Relaxed structures: In2BrI

Biaxial strain was applied to In2BrI in the (001) plane. Positive strain is tensile. Indices refer to the conventional cell of the ordered crystal (Cm). The atoms and the rest of the lattice relaxed, so that the only stress is the imposed one.

In2BrI (Cm), -2% biaxial strain in the (001) plane, relaxed in LDA (VASP):
{"group": "Cm", "cell": {"a": 14.813, "b": 4.455, "c": 12.969, "beta": 121.52}, "sites": [["Br", "2a", 0.0303, 0, 0.181], ["Br", "2a", 0.1361, 0.5, 0.4864], ["Br", "2a", 0.4657, 0.5, 0.8156], ["I", "2a", 0.2036, 0.5, 0.8468], ["I", "2a", 0.2975, 0, 0.1565], ["I", "2a", 0.3648, 0, 0.509], ["In", "2a", 0.0487, 0, 0.6478], ["In", "2a", 0.1098, 0.5, 0.0119], ["In", "2a", 0.2056, 0.5, 0.306], ["In", "2a", 0.285, 0, 0.6888], ["In", "2a", 0.3904, 0, 0.989], ["In", "2a", 0.4626, 0.5, 0.3613]]}

In2BrI (Cm), -1% biaxial strain in the (001) plane, relaxed in LDA (VASP):
{"group": "Cm", "cell": {"a": 14.964, "b": 4.501, "c": 12.922, "beta": 122.21}, "sites": [["Br", "2a", 0.0305, 0, 0.1815], ["Br", "2a", 0.1364, 0.5, 0.4865], ["Br", "2a", 0.4658, 0.5, 0.8158], ["I", "2a", 0.2047, 0.5, 0.8471], ["I", "2a", 0.2971, 0, 0.1563], ["I", "2a", 0.3653, 0, 0.5093], ["In", "2a", 0.0485, 0, 0.649], ["In", "2a", 0.109, 0.5, 0.0102], ["In", "2a", 0.2054, 0.5, 0.3065], ["In", "2a", 0.2838, 0, 0.6872], ["In", "2a", 0.3911, 0, 0.9901], ["In", "2a", 0.4624, 0.5, 0.3604]]}

In2BrI (Cm), +1% biaxial strain in the (001) plane, relaxed in LDA (VASP):
{"group": "Cm", "cell": {"a": 15.267, "b": 4.591, "c": 12.846, "beta": 123.55}, "sites": [["Br", "2a", 0.0344, 0, 0.1839], ["Br", "2a", 0.3634, 0, 0.5138], ["Br", "2a", 0.4684, 0.5, 0.8175], ["I", "2a", 0.1338, 0.5, 0.4898], ["I", "2a", 0.2036, 0.5, 0.8442], ["I", "2a", 0.2933, 0, 0.1523], ["In", "2a", 0.038, 0, 0.6418], ["In", "2a", 0.1076, 0.5, 0.0073], ["In", "2a", 0.2186, 0.5, 0.3158], ["In", "2a", 0.2948, 0, 0.692], ["In", "2a", 0.3924, 0, 0.9932], ["In", "2a", 0.4518, 0.5, 0.3484]]}

In2BrI (Cm), +2% biaxial strain in the (001) plane, relaxed in LDA (VASP):
{"group": "Cm", "cell": {"a": 15.418, "b": 4.637, "c": 12.82, "beta": 124.22}, "sites": [["Br", "2a", 0.0343, 0, 0.1837], ["Br", "2a", 0.3632, 0, 0.5138], ["Br", "2a", 0.468, 0.5, 0.8169], ["I", "2a", 0.1335, 0.5, 0.4893], ["I", "2a", 0.2036, 0.5, 0.8444], ["I", "2a", 0.2923, 0, 0.152], ["In", "2a", 0.0383, 0, 0.6432], ["In", "2a", 0.1072, 0.5, 0.0064], ["In", "2a", 0.2196, 0.5, 0.3172], ["In", "2a", 0.2949, 0, 0.691], ["In", "2a", 0.3929, 0, 0.9947], ["In", "2a", 0.4521, 0.5, 0.3473]]}

In2BrI (Cm), +2% biaxial strain in the (001) plane, other dimensions held, relaxed in LDA (VASP):
{"group": "Cm", "cell": {"a": 15.418, "b": 4.637, "c": 12.956, "beta": 123.38}, "sites": [["Br", "2a", 0.0338, 0, 0.1839], ["Br", "2a", 0.3631, 0, 0.5134], ["Br", "2a", 0.4687, 0.5, 0.8177], ["I", "2a", 0.1338, 0.5, 0.4905], ["I", "2a", 0.2037, 0.5, 0.8439], ["I", "2a", 0.2929, 0, 0.1526], ["In", "2a", 0.0371, 0, 0.6424], ["In", "2a", 0.108, 0.5, 0.0059], ["In", "2a", 0.2181, 0.5, 0.3168], ["In", "2a", 0.2959, 0, 0.6911], ["In", "2a", 0.3922, 0, 0.9943], ["In", "2a", 0.4527, 0.5, 0.3474]]}
